Relaxed structures: Ga4Se3S

One point defect at a time was put into Ga4Se3S: Ga vacancy (site 1 of 4); Se vacancy (site 3 of 3). The perfect cell has 32 atoms. Its lattice was held, and the atoms relaxed.

A neutral Ga vacancy (site 1 of 4) in Ga4Se3S (P3m1), 32-atom cell, spin-polarized, relaxed in PBE+D3(BJ) (GPAW):
31
Lattice="3.7375 -6.4735 0 -7.4749 0 0 0 0 -15.7232" pbc="T T T"
Ga -3.734 -4.083 -14.593
Ga -0.003 -4.083 -14.593
Se -1.868 -2.313 -14.449
Ga -5.606 -0.784 -14.382
Se -3.745 -6.135 -13.358
Se 0.009 -6.135 -13.358
Se -5.606 -3.023 -13.354
Se -1.868 -5.44 -10.275
Se 1.869 -5.429 -10.259
Se -3.727 -2.196 -10.264
Se -0.01 -2.196 -10.264
Ga -1.868 -3.291 -9.054
Ga 1.869 -3.27 -9.066
Ga -3.737 -0.035 -9.062
Ga 0.001 -0.035 -9.062
Ga -1.868 -3.299 -6.594
Ga 1.869 -3.282 -6.607
Ga -3.734 -0.056 -6.605
Ga -0.003 -0.056 -6.605
Se -1.868 -5.462 -5.395
Se 1.869 -5.441 -5.401
Se -3.735 -2.211 -5.398
Se -0.002 -2.211 -5.398
S -1.868 -3.545 -2.379
S 1.869 -3.314 -2.353
S -3.635 -0.27 -2.108
S -0.102 -0.27 -2.108
Ga -3.813 -4.484 -1.284
Ga 0.076 -4.484 -1.284
Ga -1.868 -1.532 -1.129
Ga -5.606 -1.232 -1.099

A neutral Se vacancy (site 3 of 3) in Ga4Se3S (P3m1), 32-atom cell, relaxed in PBE+D3(BJ) (GPAW):
{"group": "P3m1", "cell": {"a": 7.475, "c": 15.723}, "sites": [["Ga", "1b", "1/3", "2/3", 0.0794], ["Ga", "1b", "1/3", "2/3", 0.9226], ["Ga", "1c", "2/3", "1/3", 0.4247], ["Ga", "1c", "2/3", "1/3", 0.5801], ["Ga", "3d", 0.1493, 0.2986, 0.5794], ["Ga", "3d", 0.1625, 0.3249, 0.4213], ["Ga", "3d", 0.3336, 0.1668, 0.0815], ["Ga", "3d", 0.3336, 0.1668, 0.9254], ["S", "1c", "2/3", "1/3", 0.1478], ["S", "3d", 0.1674, 0.3348, 0.1468], ["Se", "1a", 0, 0, 0.3382], ["Se", "1c", "2/3", "1/3", 0.8489], ["Se", "3d", 0.0042, 0.5021, 0.652], ["Se", "3d", 0.1652, 0.3305, 0.8479], ["Se", "3d", 0.5001, 0.0002, 0.3479]]}
